Relaxed structures: AsSbSeTe2

In AsSbSeTe2, one Se atom in 6 (next to 2 As and 4 Sb) was replaced by Br or I. All runs used one cell of 30 atoms, in which the atoms and the lattice relaxed.

AsSbSeTe2 (C2), relaxed in PBE (VASP):
{"group": "C2", "cell": {"a": 7.389, "b": 21.862, "c": 4.237, "beta": 124.64}, "sites": [["As", "2b", 0, 0.399, 0.5], ["As", "2b", 0, 0.806, 0.5], ["Sb", "2b", 0, 0.1981, 0.5], ["Sb", "2b", 0, 0.6056, 0.5], ["Se", "2a", 0, 0.6967, 0], ["Se", "2b", 0, 0.9943, 0.5], ["Te", "2a", 0, 0.101, 0], ["Te", "2a", 0, 0.3097, 0], ["Te", "2a", 0, 0.4985, 0], ["Te", "2a", 0, 0.8911, 0]]}

Br substituting for Se (next to 2 As and 4 Sb) in AsSbSeTe2 (C2), 1 in 6, relaxed in PBE (VASP):
30
Lattice="-4.1672 0 -6.1659 8.4031 0 -6.2137 2.0836 -11.3253 3.0829" pbc="T T T"
Te 6.319 -8.953 -9.287
Sb 4.224 -6.83 -9.289
Te 6.297 -4.32 -9.285
As 4.224 -2.542 -9.289
Te 4.211 -11.221 -6.409
Se -2.09 -0.069 -6.389
Sb 2.238 -9.072 -6.204
Sb 6.308 -9.022 -6.206
Br 0.023 -6.789 -6.182
As 6.308 -4.292 -6.206
As 2.118 -4.238 -6.207
Te 4.186 -2.459 -6.203
Te 0.023 -2.37 -6.182
Se 6.308 -0.036 -6.206
Se 4.113 -7.001 -6.132
Te 8.406 -11.221 -6.002
Se 2.136 -0.069 -5.975
Sb 4.158 -6.947 -3.311
Te 2.106 -9.143 -3.099
Te 6.297 -8.953 -3.125
Te 6.319 -4.32 -3.127
Te 2.106 -4.183 -3.099
As 0.078 -2.308 -3.108
As 4.135 -2.308 -3.09
Te 2.106 -0.17 -3.099
Sb 0.055 -6.947 -2.886
Se 0.1 -7.001 -0.066
Sb 1.975 -9.072 0.006
As 2.095 -4.238 0.009
Te 0.027 -2.459 0.005

I substituting for Se (next to 2 As and 4 Sb) in AsSbSeTe2 (C2), 1 in 6, relaxed in PBE (VASP):
30
Lattice="-4.1497 0 -6.1771 8.4097 0 -6.2541 2.0749 -11.4426 3.0885" pbc="T T T"
Te 6.342 -9.055 -9.326
Sb 4.242 -6.929 -9.33
Te 6.315 -4.352 -9.328
As 4.242 -2.578 -9.33
Te 4.236 -11.379 -6.451
Se -2.07 -0.068 -6.418
Sb 2.277 -9.227 -6.232
Sb 6.316 -9.151 -6.241
Se 4.132 -7.151 -6.23
I 0.037 -6.758 -6.203
As 6.316 -4.277 -6.241
As 2.153 -4.214 -6.226
Te 0.037 -2.363 -6.203
Te 4.22 -2.436 -6.229
Te 8.397 -11.379 -6.032
Se 2.144 -0.068 -5.988
Sb 4.166 -7.041 -3.379
Se 8.391 -11.441 -3.153
Te 6.291 -9.055 -3.156
Te 6.318 -4.352 -3.155
Te 2.112 -9.226 -3.114
Te 2.112 -4.212 -3.114
As 0.083 -2.334 -3.112
As 4.14 -2.334 -3.117
Te 2.112 -0.191 -3.114
Sb 0.057 -7.041 -2.849
Sb 1.947 -9.227 0.004
Se 0.091 -7.151 0.001
As 2.07 -4.214 -0.002
Te 0.003 -2.436 0
